Relaxed structures: AgNi2VS4

In AgNi2VS4, one V atom in 4 was replaced by Cd or Sn. All runs used one cell of 32 atoms, in which the atoms and the lattice relaxed.

Cd substituting for V in AgNi2VS4 (P-42m), 1 in 4, spin-polarized, relaxed in r2SCAN:
{"group": "I-42m", "cell": {"a": 10.747, "c": 11.599}, "sites": [["Ag", "4d", 0, 0.5, 0.25], ["Ag", "4e", 0, 0, 0.2468], ["Cd", "2a", 0, 0, 0], ["Ni", "8f", 0, 0.2521, 0], ["Ni", "8g", 0, 0.2489, 0.5], ["S", "8i", 0.1229, 0.1229, 0.6016], ["S", "8i", 0.141, 0.141, 0.1098], ["S", "16j", 0.1216, 0.3757, 0.3987], ["V", "2b", 0, 0, 0.5], ["V", "4c", 0, 0.5, 0]]}

Cd substituting for V in AgNi2VS4 (P-42m), 1 in 4, spin-polarized, relaxed in PBEsol:
{"group": "I-42m", "cell": {"a": 10.481, "c": 11.306}, "sites": [["Ag", "4d", 0, 0.5, 0.25], ["Ag", "4e", 0, 0, 0.2475], ["Cd", "2a", 0, 0, 0], ["Ni", "8f", 0, 0.25, 0], ["Ni", "8g", 0, 0.2503, 0.5], ["S", "8i", 0.1259, 0.1259, 0.6034], ["S", "8i", 0.1431, 0.1431, 0.1125], ["S", "16j", 0.1257, 0.3738, 0.396], ["V", "2b", 0, 0, 0.5], ["V", "4c", 0, 0.5, 0]]}

Sn substituting for V in AgNi2VS4 (P-42m), 1 in 4, spin-polarized, relaxed in r2SCAN:
{"group": "I-42m", "cell": {"a": 10.798, "c": 11.777}, "sites": [["Ag", "4d", 0, 0.5, 0.25], ["Ag", "4e", 0, 0, 0.2579], ["Ni", "8f", 0, 0.2597, 0], ["Ni", "8g", 0, 0.2512, 0.5], ["S", "8i", 0.1232, 0.1232, 0.597], ["S", "8i", 0.1321, 0.1321, 0.109], ["S", "16j", 0.1208, 0.3761, 0.397], ["Sn", "2a", 0, 0, 0], ["V", "2b", 0, 0, 0.5], ["V", "4c", 0, 0.5, 0]]}

Sn substituting for V in AgNi2VS4 (P-42m), 1 in 4, spin-polarized, relaxed in PBEsol:
{"group": "I-42m", "cell": {"a": 10.407, "c": 11.513}, "sites": [["Ag", "4d", 0, 0.5, 0.25], ["Ag", "4e", 0, 0, 0.2548], ["Ni", "8f", 0, 0.2465, 0], ["Ni", "8g", 0, 0.2509, 0.5], ["S", "8i", 0.1271, 0.1271, 0.6014], ["S", "8i", 0.1401, 0.1401, 0.1208], ["S", "16j", 0.1252, 0.3733, 0.8964], ["Sn", "2a", 0, 0, 0], ["V", "2b", 0, 0, 0.5], ["V", "4c", 0, 0.5, 0]]}
